Relaxed structures: WMoSe4

A uniaxial stress strained a sheet of WMoSe4 in its plane, at right angles to a shortest lattice vector. Positive strain is tensile. The atoms and the rest of the lattice relaxed, so that the only stress is the imposed one.

A sheet of WMoSe4, +1.2% uniaxial strain in its plane, at right angles to a shortest lattice vector, relaxed in PBEsol (GPAW):
6
Lattice="5.7306 0 0 0 3.2619 0 0 0 16.3595" pbc="T T F"
Se 1.915 0 6.517
Se 4.776 1.631 6.517
Mo 3.822 0 8.18
W 0.947 1.631 8.18
Se 1.915 0 9.842
Se 4.776 1.631 9.843

A sheet of WMoSe4, +2.4% uniaxial strain in its plane, at right angles to a shortest lattice vector, relaxed in PBEsol (GPAW):
6
Lattice="5.7985 0 0 0 3.2553 0 0 0 16.3595" pbc="T T F"
Se 1.938 0 6.524
Se 4.835 1.628 6.523
Mo 3.865 0 8.18
W 0.954 1.628 8.18
Se 1.938 0 9.836
Se 4.835 1.628 9.837

A sheet of WMoSe4, +3.6% uniaxial strain in its plane, at right angles to a shortest lattice vector, relaxed in PBEsol (GPAW):
6
Lattice="5.8665 0 0 0 3.249 0 0 0 16.3595" pbc="T T F"
Se 1.962 0 6.53
Se 4.894 1.625 6.528
Mo 3.908 0 8.18
W 0.961 1.625 8.18
Se 1.962 0 9.83
Se 4.894 1.625 9.831

A sheet of WMoSe4, +3.6% uniaxial strain in its plane, at right angles to a shortest lattice vector, other dimensions held, relaxed in PBEsol (GPAW):
6
Lattice="5.8665 0 0 0 3.2693 0 0 0 16.3595" pbc="T T F"
Se 1.961 0 6.533
Se 4.894 1.635 6.532
Mo 3.909 0 8.18
W 0.963 1.635 8.18
Se 1.961 0 9.826
Se 4.894 1.635 9.827
